Relaxed structures: Pt2NiGa

One point defect at a time was put into Pt2NiGa: Pt-on-Ga antisite; Pt vacancy. The perfect cell has 32 atoms. Its lattice was held, and the atoms relaxed.

Pt2NiGa (P4/mmm), relaxed in r2SCAN+rVV10:
{"group": "P4/mmm", "cell": {"a": 3.877, "c": 3.603}, "sites": [["Ga", "1c", 0.5, 0.5, 0], ["Ni", "1a", 0, 0, 0], ["Pt", "2e", 0, 0.5, 0.5]]}

A neutral Pt-on-Ga antisite in Pt2NiGa (P4/mmm), 32-atom cell, spin-polarized, relaxed in r2SCAN:
{"group": "I4/mmm", "cell": {"a": 7.781, "c": 14.469}, "sites": [["Ga", "2b", 0, 0, 0.5], ["Ga", "4c", 0, 0.5, 0], ["Ga", "4d", 0, 0.5, 0.25], ["Ga", "4e", 0, 0, 0.2509], ["Ni", "8f", 0.25, 0.25, 0.25], ["Ni", "8h", 0.2467, 0.2467, 0], ["Pt", "2a", 0, 0, 0], ["Pt", "16n", 0, 0.2487, 0.3766], ["Pt", "16n", 0, 0.2521, 0.1285]]}

A neutral Pt-on-Ga antisite in Pt2NiGa (P4/mmm), 32-atom cell, spin-polarized, relaxed in PBEsol:
{"group": "I4/mmm", "cell": {"a": 7.735, "c": 14.47}, "sites": [["Ga", "2a", 0, 0, 0], ["Ga", "4c", 0, 0.5, 0], ["Ga", "4d", 0, 0.5, 0.25], ["Ga", "4e", 0, 0, 0.2488], ["Ni", "8f", 0.25, 0.25, 0.25], ["Ni", "8h", 0.2454, 0.2454, 0.5], ["Pt", "2b", 0, 0, 0.5], ["Pt", "16n", 0, 0.2489, 0.1233], ["Pt", "16n", 0, 0.2517, 0.3718]]}

A neutral Pt-on-Ga antisite in Pt2NiGa (P4/mmm), 32-atom cell, spin-polarized, relaxed in r2SCAN+rVV10:
{"group": "I4/mmm", "cell": {"a": 7.754, "c": 14.411}, "sites": [["Ga", "2a", 0, 0, 0], ["Ga", "4c", 0, 0.5, 0], ["Ga", "4d", 0, 0.5, 0.25], ["Ga", "4e", 0, 0, 0.2492], ["Ni", "8f", 0.25, 0.25, 0.25], ["Ni", "8h", 0.2468, 0.2468, 0.5], ["Pt", "2b", 0, 0, 0.5], ["Pt", "16n", 0, 0.2488, 0.1235], ["Pt", "16n", 0, 0.2521, 0.3716]]}

A neutral Pt vacancy in Pt2NiGa (P4/mmm), 32-atom cell, relaxed in r2SCAN:
{"group": "Immm", "cell": {"a": 7.781, "b": 7.781, "c": 14.469}, "sites": [["Ga", "8m", 0.2361, 0, 0.3803], ["Ga", "8m", 0.248, 0.5, 0.3742], ["Ni", "8l", 0, 0.2452, 0.1233], ["Ni", "8l", 0, 0.2522, 0.3756], ["Pt", "2a", 0, 0, 0], ["Pt", "2b", 0, 0.5, 0.5], ["Pt", "2d", 0, 0.5, 0], ["Pt", "4i", 0, 0, 0.2528], ["Pt", "4j", 0, 0.5, 0.241], ["Pt", "8k", 0.25, 0.25, 0.25], ["Pt", "8n", 0.2437, 0.2435, 0.5]]}

A neutral Pt vacancy in Pt2NiGa (P4/mmm), 32-atom cell, relaxed in PBEsol:
{"group": "Immm", "cell": {"a": 7.735, "b": 7.735, "c": 14.47}, "sites": [["Ga", "8m", 0.2347, 0.5, 0.1196], ["Ga", "8m", 0.2479, 0, 0.1257], ["Ni", "8l", 0, 0.2475, 0.1249], ["Ni", "8l", 0, 0.2534, 0.3766], ["Pt", "2a", 0, 0, 0], ["Pt", "2b", 0, 0.5, 0.5], ["Pt", "2c", 0, 0, 0.5], ["Pt", "4i", 0, 0, 0.2584], ["Pt", "4j", 0, 0.5, 0.2485], ["Pt", "8k", 0.25, 0.25, 0.25], ["Pt", "8n", 0.244, 0.2554, 0]]}

A neutral Pt vacancy in Pt2NiGa (P4/mmm), 32-atom cell, relaxed in r2SCAN+rVV10:
{"group": "Immm", "cell": {"a": 7.754, "b": 7.754, "c": 14.411}, "sites": [["Ga", "8m", 0.2353, 0, 0.3803], ["Ga", "8m", 0.2478, 0.5, 0.3743], ["Ni", "8l", 0, 0.2457, 0.1232], ["Ni", "8l", 0, 0.2515, 0.3756], ["Pt", "2a", 0, 0, 0], ["Pt", "2b", 0, 0.5, 0.5], ["Pt", "2d", 0, 0.5, 0], ["Pt", "4i", 0, 0, 0.2521], ["Pt", "4j", 0, 0.5, 0.2412], ["Pt", "8k", 0.25, 0.25, 0.25], ["Pt", "8n", 0.2437, 0.2437, 0.5]]}
